Relaxed structures: Hf2Pt2S3Se5

In a sheet of Hf2Pt2S3Se5, one S atom in 9 (site 1 of 3) was replaced by As, Br or Te. All runs used one cell of 36 atoms, in which the atoms and the in-plane lattice relaxed.

A sheet of Hf2Pt2S3Se5, relaxed in r2SCAN:
36
Lattice="10.4604 -6.3394 0 0.4915 12.6108 0 0 0 16.2706" pbc="T T F"
Se 10.54 -4.152 6.54
Se 5.235 -1.105 6.54
Se 7.217 2.164 6.54
Se 1.913 5.212 6.54
Se 9.05 5.189 6.54
Se 3.894 8.481 6.54
S 7.151 -4.334 6.649
S 3.828 1.983 6.649
S 0.505 8.3 6.649
S 1.813 -1.099 6.927
S 8.95 -1.121 6.927
S 5.627 5.195 6.927
Hf 10.251 -6.213 8.094
Hf 5.494 -3.33 8.112
Pt 8.773 -3.19 8.134
Pt 3.565 0.016 8.134
Pt 10.702 -0.007 8.134
Hf 6.928 0.104 8.094
Hf 2.171 2.987 8.112
Hf 9.309 2.964 8.112
Pt 5.45 3.126 8.134
Pt 7.379 6.31 8.134
Hf 3.605 6.421 8.094
Pt 2.127 9.443 8.134
S 8.544 -5.178 9.538
Se 3.425 -2.076 9.497
Se 10.562 -2.098 9.497
S 5.221 1.139 9.538
Se 7.239 4.219 9.497
S 1.898 7.456 9.538
Se 7.104 -2.092 9.73
Se 1.82 0.987 9.73
Se 8.957 0.964 9.73
Se 3.781 4.224 9.73
Se 5.634 7.281 9.73
Se 0.459 10.541 9.73

A sheet of Hf2Pt2S3Se5, relaxed in PBEsol:
36
Lattice="10.2296 -6.1996 0 0.5579 12.4601 0 0 0 16.2706" pbc="T T F"
Se 5.131 -1.093 6.522
Se 0.119 2.177 6.522
Se 7.125 2.197 6.522
Se 1.907 5.127 6.522
Se 8.913 5.148 6.522
Se 3.901 8.417 6.522
S 7.028 -4.259 6.618
S 3.804 1.961 6.618
S 0.58 8.18 6.618
S 1.761 -1.068 6.946
S 8.767 -1.047 6.946
S 5.543 5.173 6.946
Hf 9.964 -6.038 8.079
Hf 5.422 -3.286 8.13
Pt 8.587 -3.111 8.132
Pt 3.507 0.047 8.132
Hf 6.74 0.181 8.079
Hf 2.198 2.934 8.13
Hf 9.204 2.954 8.13
Pt 5.363 3.109 8.132
Pt 0.284 6.267 8.132
Pt 7.289 6.287 8.132
Hf 3.516 6.401 8.079
Pt 2.139 9.329 8.132
Se 3.364 -2.039 9.485
Se 10.369 -2.018 9.485
Se 7.145 4.202 9.485
S 8.322 -5.044 9.578
S 5.098 1.176 9.578
S 1.874 7.396 9.578
Se 6.964 -1.993 9.741
Se 1.766 0.968 9.741
Se 8.771 0.989 9.741
Se 3.74 4.227 9.741
Se 5.547 7.209 9.741
Se 0.516 10.447 9.741

As substituting for S (site 1 of 3) in a sheet of Hf2Pt2S3Se5, 1 in 9, spin-polarized, relaxed in r2SCAN:
36
Lattice="10.4992 -6.363 0 0.4863 12.6461 0 0 0 16.2706" pbc="T T F"
Se 0.088 2.171 6.522
Se 1.941 5.227 6.522
Se 9.072 5.174 6.532
Se 3.922 8.519 6.532
Se 5.26 -1.079 6.577
Se 7.214 2.146 6.577
S 0.539 8.343 6.645
S 7.663 8.254 6.645
S 3.828 1.994 6.657
As 9.034 -1.161 6.792
S 1.82 -1.085 6.948
S 5.628 5.198 6.948
Hf 5.531 -3.347 8.092
Pt 8.818 -3.241 8.089
Hf 2.174 2.996 8.111
Hf 9.351 2.956 8.092
Pt 7.403 6.295 8.135
Pt 0.278 6.355 8.089
Hf 10.722 6.405 8.117
Hf 3.594 6.487 8.117
Pt 2.155 9.48 8.135
Pt 3.562 0.024 8.157
Hf 6.821 0.18 8.222
Pt 5.451 3.141 8.157
Se 10.586 -2.102 9.423
Se 3.452 -2.078 9.502
Se 7.264 4.211 9.502
S 5.153 1.191 9.618
S 9.055 7.344 9.601
S 1.99 7.531 9.601
Se 7.173 -2.098 9.676
Se 9.003 0.922 9.676
Se 1.789 0.992 9.724
Se 3.772 4.264 9.724
Se 5.67 7.3 9.71
Se 0.463 10.552 9.71

As substituting for S (site 1 of 3) in a sheet of Hf2Pt2S3Se5, 1 in 9, spin-polarized, relaxed in PBEsol:
36
Lattice="10.2231 -6.1957 0 0.5758 12.4823 0 0 0 16.2706" pbc="T T F"
Se 0.112 2.18 6.502
Se 1.91 5.148 6.502
Se 8.912 5.136 6.515
Se 3.938 8.461 6.515
Se 5.173 -1.061 6.575
S 3.801 1.974 6.621
Se 7.126 2.162 6.575
S 0.623 8.223 6.615
S 7.589 8.186 6.615
As 8.839 -1.08 6.732
S 1.765 -1.046 6.95
S 5.536 5.176 6.95
Hf 5.434 -3.291 8.133
Pt 8.571 -3.133 8.1
Pt 3.501 0.062 8.149
Hf 2.191 2.949 8.12
Hf 9.224 2.962 8.133
Pt 5.357 3.124 8.149
Pt 0.312 6.303 8.1
Pt 7.294 6.282 8.128
Hf 10.491 6.438 8.082
Hf 3.515 6.459 8.082
Pt 2.174 9.366 8.128
Hf 6.694 0.22 8.223
Se 10.334 -1.986 9.416
Se 3.371 -2.028 9.493
Se 7.149 4.206 9.493
S 5.03 1.228 9.627
S 8.882 7.343 9.628
S 1.968 7.467 9.628
Se 6.996 -2 9.74
Se 1.727 0.984 9.726
Se 8.802 0.98 9.74
Se 3.718 4.27 9.726
Se 5.562 7.223 9.731
Se 0.538 10.466 9.731

Br substituting for S (site 1 of 3) in a sheet of Hf2Pt2S3Se5, 1 in 9, relaxed in r2SCAN:
36
Lattice="10.5066 -6.3675 0 0.4846 12.6516 0 0 0 16.2706" pbc="T T F"
Se 10.586 -4.223 6.526
Se 1.962 5.249 6.526
Se 5.254 -1.085 6.577
Br 8.923 -1.093 6.62
Se 7.219 2.156 6.577
Se 9.083 5.188 6.559
S 7.623 8.24 6.643
S 0.533 8.393 6.643
Se 3.914 8.511 6.559
S 3.823 1.998 6.682
S 1.84 -1.107 6.949
S 5.658 5.193 6.949
Hf 5.517 -3.345 8.114
Pt 8.787 -3.316 8.108
Hf 2.137 3.02 8.119
Hf 9.343 2.969 8.114
Pt 0.325 6.425 8.108
Hf 3.655 6.427 8.096
Hf 10.81 6.382 8.096
Pt 3.575 0.023 8.163
Hf 6.859 0.158 8.183
Pt 5.459 3.132 8.163
Pt 7.408 6.314 8.156
Pt 2.141 9.474 8.156
Se 10.593 -2.105 9.437
Se 3.455 -2.086 9.521
Se 7.273 4.214 9.521
S 9.074 7.428 9.54
S 1.924 7.482 9.54
S 5.202 1.162 9.606
Se 7.178 -2.117 9.682
Se 9.023 0.928 9.682
Se 1.814 1.004 9.736
Se 3.775 4.24 9.736
Se 5.653 7.312 9.745
Se 0.443 10.568 9.745

Br substituting for S (site 1 of 3) in a sheet of Hf2Pt2S3Se5, 1 in 9, relaxed in PBEsol:
36
Lattice="10.2703 -6.2242 0 0.5498 12.4926 0 0 0 16.2706" pbc="T T F"
Se 0.122 2.134 6.504
Se 8.933 5.142 6.539
Se 1.955 5.158 6.504
Se 3.915 8.448 6.539
Se 5.153 -1.07 6.565
S 3.803 1.97 6.638
Se 7.123 2.181 6.565
S 7.559 8.159 6.609
S 0.605 8.269 6.609
Br 8.753 -1.029 6.657
S 1.779 -1.074 6.969
S 5.565 5.174 6.969
Pt 8.6 -3.23 8.103
Hf 2.177 2.956 8.13
Hf 9.236 2.957 8.134
Pt 0.363 6.349 8.103
Hf 3.549 6.412 8.079
Hf 10.568 6.409 8.079
Hf 5.993 9.191 8.134
Pt 3.512 0.056 8.157
Hf 6.692 0.22 8.169
Pt 5.365 3.114 8.157
Pt 7.312 6.289 8.156
Pt 2.148 9.354 8.156
Se 10.399 -2.027 9.425
Se 3.391 -2.043 9.508
Se 7.171 4.193 9.508
S 5.076 1.199 9.633
S 1.895 7.418 9.586
S 8.911 7.41 9.586
Se 7.039 -2.025 9.703
Se 1.754 0.986 9.744
Se 8.842 0.951 9.703
Se 3.727 4.242 9.744
Se 5.558 7.235 9.757
Se 0.498 10.471 9.757

Te substituting for S (site 1 of 3) in a sheet of Hf2Pt2S3Se5, 1 in 9, relaxed in r2SCAN:
36
Lattice="10.5225 -6.3771 0 0.4869 12.6731 0 0 0 16.2706" pbc="T T F"
Te 8.996 -1.129 6.538
Se 0.116 2.133 6.531
Se 1.995 5.233 6.531
Se 5.222 -1.095 6.57
Se 7.219 2.201 6.57
Se 9.098 5.202 6.566
Se 3.917 8.524 6.566
S 3.84 1.996 6.683
S 7.656 8.246 6.652
S 0.551 8.394 6.652
S 1.825 -1.094 6.972
S 5.646 5.212 6.972
Pt 8.826 -3.291 8.068
Hf 6.837 0.179 8.141
Hf 2.181 3.001 8.136
Hf 9.371 2.972 8.111
Pt 0.311 6.399 8.068
Hf 10.779 6.42 8.139
Hf 3.616 6.47 8.139
Hf 6.021 9.314 8.111
Pt 3.571 0.023 8.173
Pt 5.464 3.147 8.173
Pt 7.414 6.307 8.16
Pt 2.159 9.505 8.16
Se 10.599 -2.101 9.388
Se 3.465 -2.082 9.521
Se 7.281 4.215 9.521
Se 7.192 -2.101 9.645
Se 9.022 0.92 9.645
S 5.192 1.176 9.623
S 9.078 7.417 9.581
S 1.945 7.516 9.581
Se 5.68 7.316 9.737
Se 0.461 10.576 9.737
Se 1.806 1.001 9.757
Se 3.781 4.259 9.757

Te substituting for S (site 1 of 3) in a sheet of Hf2Pt2S3Se5, 1 in 9, relaxed in PBEsol:
36
Lattice="10.2906 -6.2366 0 0.554 12.5223 0 0 0 16.2706" pbc="T T F"
Se 0.152 2.129 6.521
Se 1.983 5.15 6.521
Se 8.959 5.162 6.548
Se 3.923 8.46 6.548
Se 5.119 -1.084 6.554
Te 8.811 -1.054 6.56
Se 7.129 2.233 6.554
S 7.598 8.171 6.619
S 0.626 8.275 6.619
S 3.814 1.975 6.656
S 1.773 -1.063 6.984
S 5.562 5.189 6.984
Pt 8.635 -3.212 8.076
Hf 6.662 0.249 8.117
Hf 9.268 2.962 8.13
Pt 0.352 6.338 8.076
Hf 3.539 6.446 8.119
Hf 10.567 6.435 8.119
Hf 6.016 9.205 8.13
Pt 3.512 0.056 8.17
Hf 2.205 2.95 8.158
Pt 5.375 3.13 8.17
Pt 7.322 6.286 8.156
Pt 2.169 9.392 8.156
Se 10.4 -2.017 9.387
Se 3.404 -2.046 9.504
Se 7.188 4.199 9.504
S 8.924 7.404 9.614
S 1.92 7.455 9.614
Se 7.048 -2 9.66
Se 8.834 0.947 9.66
S 5.071 1.213 9.652
Se 1.752 0.982 9.768
Se 3.74 4.262 9.768
Se 5.592 7.244 9.751
Se 0.519 10.482 9.751
